Relaxed structures from a DFT study of Ba on Si's site in SiC (F-43m)

They can include metastable forms and reference structures, such as a clean host or a free molecule. Learned potentials proposed many of the starting structures, and made any amorphous part.

A periodic cell (BaC36Si35, charge -1, net moment 1 μB), relaxed in HSE06:
72
Lattice="0 -4.3567 8.7134 8.7134 0 4.3567 -4.3567 8.7134 0" pbc="T T T"
C -1.07 3.251 1.082
C 1.349 1.296 1.339
Si 2.236 0.017 2.228
Si 0.063 2.215 2.221
Si -2.17 4.348 2.183
Si 2.191 4.374 2.201
Si 0.004 6.527 2.187
C -1.067 1.095 3.234
C 1.104 -1.099 3.273
C 3.331 1.089 3.33
C 1.111 3.315 3.312
C -1.084 5.436 3.273
C 3.258 5.47 3.293
C 1.101 7.626 3.288
Si 0.018 0.027 4.311
Si -2.159 2.163 4.337
Si 6.445 2.28 4.348
Si 4.386 0 4.389
Si 2.201 2.186 4.369
Si 0.004 4.346 4.365
Si 4.328 4.399 4.376
Si -2.174 6.524 4.361
Si 2.139 6.487 4.425
C 1.107 1.08 5.439
C -1.053 3.236 5.397
C 3.274 -1.102 5.451
C 5.48 1.083 5.459
C 3.274 3.273 5.467
C -3.274 5.422 5.457
C 1.035 5.399 5.475
C 5.453 5.436 5.463
C 3.06 7.367 5.709
Si -0.008 -2.092 6.43
Si 2.186 -0.012 6.534
Si 0.007 2.153 6.528
Si 4.366 2.177 6.545
Si -2.144 4.287 6.5
Si 6.513 -0.052 6.591
Si 2.168 4.344 6.561
Si -0.023 6.512 6.55
Si 4.339 6.482 6.595
C -3.028 3.01 7.423
C 1.101 -1.128 7.624
C 5.381 -1.104 7.648
C -1.032 1.023 7.623
C 3.263 1.088 7.622
C 1.078 3.245 7.632
C 5.454 3.258 7.631
C -1.126 5.42 7.616
C 3.266 5.38 7.69
Si 6.511 -2.183 8.694
Si 0.03 -0.032 8.71
Si 4.351 0 8.712
Si -2.134 2.119 8.694
Si 2.176 2.167 8.724
Si -0.048 4.336 8.685
Si 4.353 4.321 8.744
Si 2.231 -2.159 8.758
C 5.36 -3.26 9.741
C 7.613 -1.029 9.718
C 5.454 1.061 9.74
C 3.291 -1.029 9.811
C 1.093 1.078 9.812
C -1.087 3.249 9.81
C 3.268 3.249 9.837
Si 2.074 4.361 10.801
Si 4.336 -2.156 10.894
Si 6.535 0.019 10.869
Si 4.403 2.121 10.874
C 7.244 -2.891 11.598
C 5.383 -1.009 11.971
Ba 8.57 -4.229 12.951

A periodic cell (BaC36Si35, charge -2), relaxed in HSE06:
72
Lattice="0 -4.3567 8.7134 8.7134 0 4.3567 -4.3567 8.7134 0" pbc="T T T"
C -1.072 3.261 1.076
C 1.381 1.36 1.369
Si 2.24 0.041 2.231
Si 0.06 2.237 2.216
Si -2.173 4.355 2.168
Si 2.193 4.382 2.199
Si 0.001 6.544 2.181
C -1.064 1.098 3.225
C 1.094 -1.083 3.26
C 3.337 1.099 3.334
C 1.109 3.332 3.315
C -1.091 5.447 3.262
C 3.259 5.479 3.29
C 1.094 7.633 3.282
Si 0.009 0.03 4.315
Si -2.158 2.165 4.327
Si 6.486 2.24 4.307
Si 4.39 0.005 4.389
Si 2.198 2.195 4.364
Si 0 4.357 4.357
Si 4.33 4.398 4.364
Si -2.185 6.532 4.355
Si 2.125 6.496 4.417
C 3.267 -1.095 5.447
C 1.106 1.089 5.437
C -1.048 3.24 5.378
C -3.277 5.429 5.444
C 5.443 5.451 5.449
C 5.477 1.086 5.459
C 3.271 3.278 5.462
C 1.023 5.4 5.471
C 3.007 7.347 5.726
Si -0.045 -2.13 6.468
Si 2.178 -0.011 6.533
Si 0.003 2.161 6.522
Si 4.367 2.179 6.534
Si -2.146 4.294 6.477
Si -0.029 6.516 6.548
Si 6.501 -0.049 6.586
Si 2.165 4.353 6.553
Si 4.32 6.486 6.591
C -2.996 2.986 7.365
C 1.102 -1.122 7.624
C -1.025 1.021 7.618
C 3.259 1.095 7.617
C 1.077 3.252 7.625
C 5.454 3.263 7.62
C -1.132 5.421 7.612
C 5.372 -1.105 7.652
C 3.263 5.38 7.69
Si 6.511 -2.18 8.705
Si 0.034 -0.031 8.708
Si 4.351 0.004 8.707
Si -2.129 2.121 8.673
Si 2.176 2.18 8.723
Si -0.043 4.35 8.683
Si 4.353 4.321 8.743
Si 2.236 -2.138 8.757
C 5.364 -3.268 9.741
C 7.624 -1.03 9.721
C 5.459 1.056 9.726
C 3.302 -1.015 9.813
C 1.092 1.089 9.81
C -1.097 3.265 9.797
C 3.27 3.251 9.832
Si 2.116 4.401 10.839
Si 4.353 -2.151 10.893
Si 6.537 0.009 10.866
Si 4.404 2.124 10.858
C 7.331 -2.976 11.682
C 5.389 -1.01 11.981
Ba 8.698 -4.338 13.058

A periodic cell (BaC36Si35, charge +4), relaxed in HSE06:
72
Lattice="0 -4.3567 8.7134 8.7134 0 4.3567 -4.3567 8.7134 0" pbc="T T T"
C -1.115 3.288 1.114
C 0.919 0.972 1.437
C -0.489 0.168 1.873
Si -2.205 4.379 2.204
Si -0.042 6.505 2.156
Si 2.226 -0.042 2.304
Si 0.017 2.325 2.252
C -0.939 0.976 3.208
C 3.276 5.478 3.237
C 3.302 1.102 3.29
C 1.144 3.313 3.299
C -1.085 5.427 3.295
C 1.081 7.666 3.265
C 1.21 -1.132 3.431
Si 1.91 6.296 4.101
Si -0.003 4.316 4.334
Si 0.096 -0.032 4.447
Si 4.324 0.009 4.386
Si 2.209 2.177 4.379
Si 6.425 2.295 4.373
Si 4.326 4.405 4.384
Si -2.125 6.478 4.459
C 5.375 1.149 5.429
C -1.034 3.159 5.355
C 3.29 -1.106 5.49
C 1.144 1.078 5.48
C 3.258 3.298 5.452
C -3.288 5.378 5.503
C 1.077 5.437 5.45
C 5.41 5.515 5.465
Si -2.095 4.262 6.432
Si -0.031 -2.126 6.48
Si 6.397 0.122 6.504
Si 0.043 2.138 6.541
Si 2.193 4.365 6.538
Si -0.017 6.517 6.535
Si 2.189 -0.032 6.568
Si 4.298 2.202 6.55
Si 4.479 6.616 6.69
C -2.956 2.852 7.349
C 5.475 -1.109 7.544
C 1.067 -1.162 7.643
C -1.022 1.014 7.613
C 3.25 1.076 7.639
C 5.442 3.247 7.616
C 1.09 3.277 7.617
C -1.142 5.377 7.6
C 3.281 5.489 7.597
Si 4.326 -0.072 8.646
Si 6.529 2.121 8.642
Si 2.105 -2.275 8.704
Si 6.539 -2.158 8.677
Si 0.015 -0.043 8.718
Si -2.075 2.062 8.733
Si 2.158 2.174 8.706
Si -0.034 4.338 8.681
Si 4.358 4.353 8.703
C 5.364 -3.219 9.703
C 5.472 0.972 9.673
C 3.215 -1.154 9.773
C 7.612 -1.072 9.763
C 1.077 1.083 9.801
C -1.103 3.267 9.81
C 3.261 3.277 9.805
Si 4.386 2.021 10.706
Si 2.029 4.404 10.748
Si 2.165 -0.027 10.835
Si 4.342 -2.16 10.893
Si 6.544 -0.012 10.882
C 7.268 -2.986 11.762
C 5.374 -0.993 11.974
Ba 4.198 4.117 12.533

A periodic cell (BaC36Si35, charge +3, net moment 3 μB), relaxed in HSE06:
72
Lattice="0 -4.3567 8.7134 8.7134 0 4.3567 -4.3567 8.7134 0" pbc="T T T"
C -1.076 3.256 1.082
C 1.363 1.329 1.353
Si -2.171 4.353 2.197
Si 2.179 4.371 2.186
Si 0.008 6.515 2.183
Si 2.263 -0.024 2.253
Si 0.008 2.248 2.253
C -1.075 1.092 3.248
C 1.102 -1.096 3.271
C 3.316 1.1 3.311
C 1.121 3.302 3.303
C -1.078 5.437 3.274
C 3.267 5.462 3.281
C 1.107 7.63 3.281
Si 0.027 0.027 4.331
Si -2.17 2.18 4.343
Si 4.375 0 4.381
Si 2.2 2.185 4.378
Si 6.431 2.298 4.387
Si 0.005 4.349 4.361
Si 4.334 4.383 4.383
Si -2.155 6.53 4.359
Si 2.109 6.452 4.367
C 3.277 -1.094 5.446
C 1.107 1.081 5.439
C 5.476 1.089 5.447
C -1.055 3.237 5.412
C 3.278 3.272 5.461
C -3.268 5.433 5.453
C 1.054 5.405 5.475
C 5.455 5.441 5.458
C 3.02 7.341 5.737
Si 0.04 -2.072 6.416
Si 2.196 0.004 6.524
Si 0.019 2.159 6.527
Si 4.358 2.187 6.549
Si -2.104 4.349 6.468
Si -0.013 6.527 6.534
Si 6.473 0.007 6.62
Si 2.174 4.334 6.554
Si 4.383 6.454 6.624
C -3.001 2.996 7.384
C 1.096 -1.112 7.619
C 5.397 -1.104 7.641
C -1.046 1.041 7.612
C 3.27 1.089 7.622
C 1.084 3.251 7.631
C 5.453 3.266 7.629
C -1.104 5.434 7.623
C 3.257 5.397 7.675
Si 6.517 -2.178 8.688
Si 2.254 -2.121 8.7
Si 0.027 -0.016 8.712
Si 4.349 0.006 8.707
Si -2.101 2.098 8.737
Si 2.172 2.162 8.708
Si -0.023 4.33 8.688
Si 4.36 4.328 8.731
C 7.591 -1.046 9.739
C 5.389 -3.231 9.762
C 3.283 -1.043 9.816
C 1.093 1.081 9.806
C 5.458 1.073 9.755
C -1.081 3.256 9.81
C 3.267 3.259 9.825
Si 4.35 2.1 10.833
Si 2.066 4.32 10.781
Si 4.333 -2.156 10.892
Si 6.536 0.025 10.869
C 7.254 -2.889 11.596
C 5.403 -1.028 11.944
Ba 8.586 -4.272 12.981

A periodic cell (BaC36Si35), relaxed in HSE06:
72
Lattice="0 -4.3567 8.7134 8.7134 0 4.3567 -4.3567 8.7134 0" pbc="T T T"
C -1.066 3.252 1.064
C 1.256 1.217 1.24
Si 2.21 0.013 2.181
Si 0.062 2.201 2.188
Si -2.154 4.342 2.174
Si 2.182 4.361 2.181
Si 0.011 6.53 2.17
C -1.069 1.097 3.229
C 1.116 -1.1 3.271
C 3.309 1.082 3.299
C 1.104 3.3 3.293
C -1.069 5.437 3.262
C 3.261 5.459 3.28
C 1.12 7.634 3.283
Si 0.022 0.026 4.309
Ba 8.223 0.023 4.325
Si -2.164 2.17 4.342
Si 6.453 2.307 4.324
Si 4.373 0.002 4.367
Si 2.196 2.18 4.355
Si -0.005 4.332 4.358
Si 4.336 4.386 4.368
Si 2.104 6.423 4.385
Si -2.152 6.526 4.353
C 3.284 -1.096 5.444
C 1.104 1.085 5.431
C 5.493 1.078 5.433
C -1.071 3.245 5.415
C -3.255 5.433 5.436
C 3.278 3.265 5.452
C 1.04 5.39 5.482
C 5.464 5.426 5.454
C 3.065 7.298 5.77
Si 0.039 -2.077 6.411
Si 2.193 0 6.523
Si 0.002 2.157 6.524
Si 4.373 2.179 6.533
Si -2.171 4.304 6.526
Si -0.03 6.511 6.546
Si 6.475 -0.02 6.642
Si 2.176 4.325 6.559
Si 4.407 6.429 6.638
C -3.115 3.097 7.492
C 1.11 -1.103 7.606
C 5.387 -1.118 7.649
C -1.054 1.045 7.619
C 3.276 1.091 7.611
C 1.081 3.244 7.628
C 5.462 3.259 7.62
C -1.115 5.425 7.61
C 3.266 5.376 7.688
Si 2.192 -2.188 8.731
Si 6.524 -2.183 8.703
Si 0.026 -0.018 8.692
Si 4.339 -0.001 8.715
Si -2.154 2.155 8.689
Si 2.181 2.166 8.713
Si -0.043 4.338 8.679
Si 4.37 4.319 8.744
C 5.368 -3.252 9.743
C 7.621 -1.028 9.716
C 5.446 1.068 9.747
C 3.267 -1.056 9.792
C 1.097 1.08 9.799
C -1.077 3.251 9.803
C 3.272 3.251 9.827
Si 2.085 4.369 10.765
Si 4.321 -2.162 10.879
Si 6.539 0.024 10.859
Si 4.404 2.14 10.88
C 7.365 -2.92 11.614
C 5.383 -1.02 11.946

A periodic cell (BaC36Si35, charge +1, net moment 1 μB), relaxed in HSE06:
72
Lattice="0 -4.3567 8.7134 8.7134 0 4.3567 -4.3567 8.7134 0" pbc="T T T"
C -1.087 3.264 1.083
C 1.275 1.263 1.272
Si 2.214 0.036 2.211
Si 0.044 2.216 2.201
Si -2.175 4.352 2.185
Si 2.17 4.363 2.183
Si -0.009 6.532 2.18
C -1.079 1.097 3.233
C 1.09 -1.088 3.262
C 3.311 1.094 3.311
C 1.098 3.306 3.299
C -1.094 5.445 3.27
C 3.252 5.466 3.283
C 1.09 7.631 3.28
Si 0.005 0.028 4.32
Si -2.167 2.171 4.33
Si -0.006 4.345 4.348
Si 4.365 0.007 4.378
Si 2.188 2.185 4.36
Si 6.451 2.28 4.356
Si 4.324 4.382 4.367
Si -2.175 6.542 4.354
Si 2.082 6.452 4.37
C 3.267 -1.092 5.446
C 1.098 1.083 5.432
C 5.469 1.089 5.45
C -1.062 3.236 5.399
C 3.265 3.275 5.456
C -3.278 5.435 5.45
C 1.03 5.399 5.472
C 5.438 5.45 5.451
C 2.972 7.311 5.767
Si 0.003 -2.088 6.445
Si 4.325 -2.189 6.542
Si 2.178 -0.003 6.528
Si 0.01 2.155 6.519
Si 4.35 2.184 6.539
Si -2.108 4.354 6.458
Si 6.466 0.005 6.618
Si 2.16 4.335 6.551
Si 4.364 6.457 6.63
C -2.967 2.959 7.337
C 1.097 -1.111 7.619
C 5.384 -1.106 7.646
C -1.046 1.033 7.607
C 3.256 1.094 7.618
C 1.069 3.252 7.625
C 5.444 3.263 7.625
C -1.124 5.434 7.617
C 3.247 5.385 7.68
Si 2.205 -2.156 8.749
Si 6.508 -2.182 8.703
Si 0.021 -0.029 8.709
Si 4.332 -0.002 8.705
Si -2.097 2.095 8.726
Si 2.159 2.168 8.71
Si -0.044 4.344 8.684
Si 4.352 4.326 8.735
C 5.366 -3.257 9.748
C 7.608 -1.043 9.728
C 5.454 1.06 9.741
C 3.279 -1.039 9.805
C 1.08 1.085 9.806
C -1.099 3.262 9.803
C 3.257 3.257 9.824
Si 4.346 2.088 10.815
Si 2.072 4.363 10.801
Si 4.328 -2.157 10.89
Si 6.532 0.006 10.865
C 7.297 -2.927 11.649
C 5.388 -1.021 11.965
Ba 4.187 4.271 12.942

A periodic cell (BaC36Si35, charge +2, net moment 4 μB), relaxed in DD-RSH-CAM:
72
Lattice="0 -4.3567 8.7134 8.7134 0 4.3567 -4.3567 8.7134 0" pbc="T T T"
C -1.08 3.265 1.082
C 1.383 1.375 1.374
Si 0 2.261 2.249
Si -2.173 4.359 2.188
Si 2.179 4.376 2.183
Si 0 6.525 2.175
Si 2.265 -0.008 2.256
C -1.076 1.095 3.244
C 1.093 -1.086 3.262
C 3.318 1.105 3.316
C 1.117 3.31 3.305
C -1.083 5.444 3.269
C 3.261 5.467 3.281
C 1.09 7.629 3.275
Si 0.011 0.025 4.332
Si -2.175 2.181 4.337
Si 4.377 0.002 4.382
Si 2.195 2.188 4.377
Si 6.459 2.265 4.364
Si 0 4.354 4.357
Si 4.333 4.382 4.368
Si -2.164 6.535 4.355
Si 2.098 6.466 4.358
C 3.271 -1.09 5.444
C 1.1 1.085 5.437
C -1.054 3.238 5.402
C -3.271 5.438 5.443
C 5.446 5.451 5.447
C 5.462 1.093 5.454
C 3.271 3.277 5.457
C 1.047 5.407 5.469
C 2.985 7.338 5.739
Si 0.008 -2.102 6.446
Si 2.187 0.004 6.525
Si 0.018 2.163 6.526
Si 4.354 2.192 6.545
Si -2.109 4.354 6.45
Si -0.015 6.531 6.533
Si 6.464 0.012 6.612
Si 2.171 4.342 6.551
Si 4.367 6.457 6.618
C -2.981 2.973 7.341
C 1.096 -1.108 7.617
C 5.395 -1.104 7.648
C -1.043 1.036 7.605
C 3.265 1.093 7.619
C 1.082 3.256 7.625
C 5.449 3.272 7.624
C -1.114 5.434 7.614
C 3.255 5.399 7.675
Si 6.515 -2.182 8.706
Si 2.256 -2.106 8.697
Si 0.026 -0.019 8.71
Si 4.347 0.007 8.705
Si -2.096 2.093 8.721
Si 2.169 2.17 8.709
Si -0.022 4.347 8.683
Si 4.355 4.329 8.733
C 7.613 -1.049 9.741
C 5.385 -3.259 9.759
C 3.293 -1.039 9.819
C 1.088 1.085 9.802
C 5.461 1.062 9.751
C -1.093 3.268 9.796
C 3.264 3.257 9.82
Si 4.346 2.1 10.821
Si 2.091 4.347 10.811
Si 4.353 -2.16 10.894
Si 6.536 0.002 10.873
C 7.327 -2.974 11.682
C 5.403 -1.032 11.972
Ba 8.704 -4.351 13.063

A periodic cell (BaC36Si35, charge +1, net moment 3 μB), relaxed in DD-RSH-CAM:
72
Lattice="0 -4.3567 8.7134 8.7134 0 4.3567 -4.3567 8.7134 0" pbc="T T T"
Ba -4.273 8.623 0.092
C -1.084 3.27 1.077
C 1.399 1.404 1.387
Si -0.001 2.275 2.239
Si -2.179 4.356 2.176
Si 0.001 6.537 2.175
Si 2.27 0.005 2.261
C -1.075 1.098 3.228
C 1.088 -1.079 3.254
C 3.324 1.111 3.32
C 1.116 3.321 3.304
C -1.092 5.45 3.261
C 3.26 5.481 3.282
C 1.088 7.635 3.27
Si 0.003 0.025 4.331
Si 6.497 2.229 4.313
Si 4.383 0.005 4.384
Si 2.197 2.195 4.372
Si -0.005 4.361 4.35
Si 4.334 4.381 4.359
Si -2.178 6.537 4.354
Si 2.083 6.472 4.356
C 3.265 -1.088 5.44
C 1.101 1.091 5.428
C -1.055 3.239 5.39
C -3.278 5.442 5.438
C 5.438 5.457 5.444
C 5.463 1.098 5.451
C 3.268 3.285 5.457
C 1.035 5.408 5.469
C 2.954 7.32 5.755
Si -2.118 4.358 6.436
Si 4.329 -2.182 6.534
Si -0.039 -2.138 6.482
Si 2.178 0.004 6.522
Si 0.014 2.163 6.518
Si 4.355 2.19 6.533
Si 6.452 0.012 6.608
Si 2.163 4.343 6.55
Si 4.353 6.451 6.626
C -2.968 2.961 7.311
C 1.097 -1.105 7.611
C 5.386 -1.108 7.65
C -1.039 1.034 7.602
C 3.259 1.098 7.614
C 1.071 3.256 7.622
C 5.446 3.271 7.62
C -1.126 5.431 7.612
C 3.247 5.393 7.679
Si 6.511 -2.181 8.719
Si 2.253 -2.095 8.696
Si 0.029 -0.025 8.707
Si 4.344 0.012 8.7
Si -2.095 2.089 8.709
Si 2.167 2.181 8.71
Si 6.54 2.178 8.684
Si 4.352 4.328 8.737
Si -0.025 4.355 8.688
C 7.623 -1.046 9.736
C 5.461 1.061 9.742
C 5.378 -3.266 9.759
C 3.295 -1.03 9.82
C 1.085 1.092 9.799
C -1.102 3.269 9.792
C 3.257 3.26 9.818
Si 4.342 2.106 10.809
Si 2.129 4.398 10.849
Si 4.364 -2.153 10.895
Si 2.18 0.029 10.896
Si 6.538 -0.005 10.867
C 7.417 -3.059 11.767
C 5.405 -1.025 11.978

A periodic cell (BaC36Si35), relaxed in DD-RSH-CAM:
72
Lattice="0 -4.3567 8.7134 8.7134 0 4.3567 -4.3567 8.7134 0" pbc="T T T"
C -1.086 3.267 1.076
C 1.305 1.304 1.296
Si 2.222 0.045 2.213
Si 0.045 2.233 2.195
Si -2.172 4.353 2.174
Si 2.175 4.368 2.18
Si -0.002 6.542 2.176
C -1.073 1.103 3.226
C 1.089 -1.079 3.255
C 3.317 1.097 3.315
C 1.099 3.318 3.301
C -1.093 5.452 3.263
C 3.252 5.471 3.282
C 1.09 7.638 3.276
Si 0.003 0.029 4.319
Si -2.167 2.174 4.322
Si 6.492 2.243 4.308
Si -0.005 4.354 4.344
Ba 4.313 8.536 4.327
Si 4.374 0.009 4.379
Si 2.19 2.19 4.357
Si 4.327 4.38 4.36
Si -2.182 6.543 4.351
Si 2.076 6.46 4.365
C 3.264 -1.089 5.443
C 1.101 1.088 5.428
C 5.469 1.093 5.448
C -1.056 3.238 5.389
C -3.281 5.44 5.441
C 5.434 5.451 5.445
C 3.264 3.278 5.455
C 1.027 5.402 5.476
C 2.936 7.291 5.789
Si -2.116 4.355 6.441
Si 4.319 -2.187 6.544
Si -0.043 -2.125 6.478
Si 2.173 -0.004 6.528
Si 0.011 2.157 6.517
Si 4.358 2.186 6.532
Si 6.457 0.011 6.618
Si 2.16 4.336 6.551
Si 4.358 6.454 6.631
C -2.946 2.937 7.299
C 1.097 -1.111 7.612
C -1.041 1.028 7.602
C 3.258 1.097 7.613
C 1.069 3.251 7.623
C 5.446 3.269 7.619
C -1.132 5.429 7.611
C 5.384 -1.112 7.651
C 3.245 5.386 7.683
Si 6.508 -2.183 8.723
Si 2.209 -2.141 8.742
Si 0.026 -0.034 8.704
Si 4.337 0.002 8.702
Si -2.096 2.091 8.713
Si 2.165 2.175 8.713
Si -0.042 4.348 8.682
Si 4.353 4.327 8.738
C 5.363 -3.271 9.748
C 7.624 -1.039 9.725
C 5.462 1.056 9.735
C 3.289 -1.033 9.803
C 1.082 1.089 9.801
C -1.103 3.264 9.796
C 3.259 3.259 9.822
Si 4.347 2.091 10.807
Si 2.114 4.408 10.838
Si 4.344 -2.156 10.889
Si 6.534 -0.011 10.864
C 7.382 -3.016 11.731
C 5.388 -1.022 11.976

A periodic cell (BaC36Si35, charge -1, net moment 1 μB), relaxed in DD-RSH-CAM:
72
Lattice="0 -4.3567 8.7134 8.7134 0 4.3567 -4.3567 8.7134 0" pbc="T T T"
C -1.07 3.251 1.082
C 1.35 1.297 1.34
Si 2.236 0.017 2.228
Si 0.062 2.216 2.221
Si -2.171 4.349 2.183
Si 2.191 4.374 2.201
Si 0.003 6.527 2.186
C -1.067 1.095 3.234
C 1.103 -1.098 3.272
C 3.33 1.088 3.33
C 1.11 3.316 3.312
C -1.084 5.436 3.273
C 3.258 5.47 3.293
C 1.1 7.626 3.288
Si 0.017 0.027 4.312
Si -2.159 2.163 4.337
Si 6.445 2.279 4.349
Si 4.385 0.001 4.389
Si 2.2 2.186 4.369
Si 0.004 4.346 4.365
Si 4.328 4.399 4.376
Si -2.174 6.524 4.361
Si 2.138 6.487 4.424
C 1.106 1.08 5.439
C -1.053 3.237 5.396
C 3.273 -1.102 5.451
C 5.479 1.083 5.459
C 3.274 3.272 5.466
C -3.274 5.422 5.456
C 1.034 5.399 5.474
C 5.452 5.437 5.462
C 3.058 7.366 5.709
Si -0.007 -2.093 6.431
Si 2.186 -0.012 6.534
Si 0.007 2.153 6.528
Si 4.365 2.177 6.545
Si -2.144 4.287 6.499
Si -0.023 6.512 6.55
Si 6.513 -0.051 6.591
Si 2.168 4.345 6.56
Si 4.339 6.482 6.595
C -3.028 3.009 7.422
C 1.101 -1.127 7.625
C 5.381 -1.104 7.648
C -1.032 1.023 7.624
C 3.263 1.087 7.622
C 1.078 3.246 7.632
C 5.454 3.258 7.631
C -1.127 5.42 7.616
C 3.266 5.38 7.689
Si 6.512 -2.183 8.694
Si 0.03 -0.032 8.71
Si 4.352 0 8.712
Si -2.134 2.119 8.694
Si 2.176 2.167 8.723
Si -0.048 4.337 8.685
Si 4.352 4.321 8.743
Si 2.231 -2.158 8.758
C 5.361 -3.261 9.741
C 7.613 -1.03 9.719
C 5.454 1.06 9.74
C 3.291 -1.029 9.811
C 1.093 1.078 9.812
C -1.088 3.25 9.809
C 3.268 3.248 9.837
Si 2.075 4.36 10.802
Si 4.336 -2.157 10.895
Si 6.535 0.018 10.869
Si 4.402 2.121 10.874
C 7.244 -2.891 11.597
C 5.383 -1.01 11.972
Ba 8.573 -4.23 12.953

A periodic cell (BaC36Si35, charge -2), relaxed in DD-RSH-CAM:
72
Lattice="0 -4.3567 8.7134 8.7134 0 4.3567 -4.3567 8.7134 0" pbc="T T T"
C -1.071 3.262 1.075
C 1.381 1.36 1.369
Si 2.24 0.04 2.23
Si 0.058 2.237 2.216
Si -2.173 4.355 2.168
Si 2.193 4.382 2.199
Si 0.001 6.544 2.18
C -1.064 1.098 3.226
C 1.092 -1.082 3.26
C 3.336 1.098 3.334
C 1.108 3.332 3.314
C -1.091 5.447 3.262
C 3.259 5.478 3.291
C 1.094 7.633 3.283
Si 0.009 0.03 4.317
Si -2.159 2.165 4.328
Si 6.486 2.239 4.308
Si 4.389 0.005 4.389
Si 2.197 2.194 4.363
Si 0 4.356 4.357
Si 4.33 4.397 4.364
Si -2.185 6.532 4.354
Si 2.125 6.496 4.415
C 3.267 -1.096 5.447
C 1.105 1.089 5.438
C -1.049 3.241 5.378
C -3.278 5.428 5.443
C 5.443 5.451 5.448
C 5.477 1.085 5.459
C 3.271 3.277 5.462
C 1.023 5.401 5.469
C 3.008 7.348 5.725
Si -0.044 -2.13 6.469
Si 2.178 -0.01 6.534
Si 0.002 2.162 6.522
Si 4.367 2.178 6.534
Si -2.146 4.295 6.476
Si -0.028 6.517 6.548
Si 6.502 -0.049 6.587
Si 2.166 4.354 6.552
Si 4.321 6.487 6.59
C -2.996 2.987 7.365
C 1.102 -1.122 7.625
C -1.026 1.022 7.619
C 3.259 1.095 7.618
C 1.078 3.253 7.625
C 5.454 3.262 7.62
C -1.132 5.421 7.612
C 5.373 -1.105 7.652
C 3.264 5.38 7.688
Si 6.512 -2.18 8.704
Si 0.034 -0.03 8.708
Si 4.352 0.003 8.707
Si -2.13 2.122 8.674
Si 2.177 2.18 8.723
Si 4.352 4.321 8.741
Si -0.042 4.35 8.683
Si 2.237 -2.138 8.756
C 5.366 -3.268 9.742
C 7.625 -1.031 9.723
C 5.458 1.056 9.727
C 3.302 -1.015 9.813
C 1.093 1.09 9.81
C -1.096 3.266 9.796
C 3.271 3.251 9.832
Si 2.117 4.4 10.84
Si 4.353 -2.152 10.893
Si 6.537 0.009 10.867
Si 4.404 2.124 10.859
C 7.332 -2.977 11.683
C 5.39 -1.012 11.981
Ba 8.698 -4.338 13.058

A periodic cell (BaC36Si35, charge +4), relaxed in DD-RSH-CAM:
72
Lattice="0 -4.3567 8.7134 8.7134 0 4.3567 -4.3567 8.7134 0" pbc="T T T"
C -1.114 3.287 1.113
C 0.921 0.975 1.444
C -0.49 0.174 1.873
Si -2.205 4.377 2.204
Si -0.043 6.504 2.155
Si 2.226 -0.043 2.305
Si 0.017 2.327 2.253
C -0.939 0.979 3.211
C 3.277 5.478 3.239
C 3.302 1.101 3.29
C 1.144 3.315 3.3
C -1.086 5.426 3.295
C 1.079 7.667 3.265
C 1.209 -1.134 3.431
Si 1.911 6.298 4.102
Si -0.002 4.317 4.334
Si 0.096 -0.032 4.446
Si 4.324 0.008 4.386
Si 2.209 2.177 4.378
Si 6.426 2.294 4.372
Si 4.325 4.404 4.384
Si -2.125 6.478 4.459
C 5.375 1.15 5.428
C -1.033 3.159 5.354
C 3.29 -1.106 5.489
C 1.144 1.078 5.479
C 3.258 3.298 5.452
C -3.289 5.377 5.502
C 1.076 5.436 5.451
C 5.411 5.511 5.463
Si -2.095 4.262 6.432
Si -0.031 -2.125 6.479
Si 6.396 0.123 6.505
Si 0.043 2.137 6.54
Si 4.298 2.202 6.55
Si 2.192 4.364 6.538
Si -0.016 6.518 6.534
Si 2.19 -0.032 6.566
Si 4.479 6.612 6.689
C -2.952 2.849 7.346
C 5.475 -1.11 7.545
C 1.067 -1.161 7.642
C -1.022 1.013 7.613
C 3.25 1.076 7.639
C 5.442 3.247 7.615
C 1.089 3.277 7.617
C -1.14 5.377 7.599
C 3.279 5.486 7.597
Si 4.327 -0.071 8.646
Si 6.528 2.122 8.643
Si 2.108 -2.272 8.701
Si 6.539 -2.159 8.676
Si 0.016 -0.044 8.717
Si -2.075 2.061 8.733
Si 2.158 2.174 8.706
Si -0.035 4.338 8.68
Si 4.358 4.352 8.703
C 5.364 -3.219 9.703
C 5.472 0.971 9.674
C 3.216 -1.153 9.775
C 7.612 -1.072 9.762
C 1.077 1.082 9.801
C -1.105 3.267 9.809
C 3.261 3.276 9.805
Si 4.385 2.022 10.708
Si 2.029 4.404 10.748
Si 2.165 -0.026 10.835
Si 4.342 -2.161 10.893
Si 6.543 -0.012 10.883
C 7.265 -2.983 11.758
C 5.374 -0.993 11.974
Ba 4.198 4.118 12.541
